Relaxed structures: PtCu6Al

In PtCu6Al, every Pt atom was replaced by Ni or Ir. Each began in the structure of PtCu6Al, and the atoms and the lattice relaxed within its symmetry.

NiCu6Al (R-3m), held on the lattice of PtCu6Al, relaxed in LDA (VASP):
{"group": "R-3m", "cell": {"a": 4.049, "c": 20.052}, "sites": [["Al", "3a", 0, 0, 0], ["Cu", "6c", 0, 0, 0.1268], ["Cu", "6c", 0, 0, 0.2494], ["Cu", "6c", 0, 0, 0.3774], ["Ni", "3b", 0, 0, 0.5]]}
